Relaxed structures: CoPt6In

In CoPt6In, every Co atom was replaced by Mn, Fe or Ni. Each began in the structure of CoPt6In, and the atoms and the lattice relaxed within its symmetry.

CoPt6In (P4/mmm), spin-polarized, not the ground state, relaxed in BEEF-vdW (VASP):
{"group": "P4/mmm", "cell": {"a": 3.989, "c": 8.028}, "sites": [["Co", "1a", 0, 0, 0], ["In", "1b", 0, 0, 0.5], ["Pt", "1c", 0.5, 0.5, 0], ["Pt", "1d", 0.5, 0.5, 0.5], ["Pt", "4i", 0, 0.5, 0.2364]]}

FePt6In (P4/mmm), spin-polarized, relaxed in LDA (GPAW):
{"group": "P4/mmm", "cell": {"a": 3.891, "c": 7.801}, "sites": [["Fe", "1a", 0, 0, 0], ["In", "1b", 0, 0, 0.5], ["Pt", "1c", 0.5, 0.5, 0], ["Pt", "1d", 0.5, 0.5, 0.5], ["Pt", "4i", 0, 0.5, 0.2371]]}

FePt6In (P4/mmm), spin-polarized, relaxed in BEEF-vdW (VASP) (doubtful):
{"group": "P4/mmm", "cell": {"a": 4.004, "c": 8.02}, "sites": [["Fe", "1a", 0, 0, 0], ["In", "1b", 0, 0, 0.5], ["Pt", "1c", 0.5, 0.5, 0], ["Pt", "1d", 0.5, 0.5, 0.5], ["Pt", "4i", 0, 0.5, 0.2366]]}

FePt6In (P4/mmm), spin-polarized, relaxed in r2SCAN (VASP):
{"group": "P4/mmm", "cell": {"a": 3.958, "c": 7.905}, "sites": [["Fe", "1a", 0, 0, 0], ["In", "1b", 0, 0, 0.5], ["Pt", "1c", 0.5, 0.5, 0], ["Pt", "1d", 0.5, 0.5, 0.5], ["Pt", "4i", 0, 0.5, 0.2371]]}
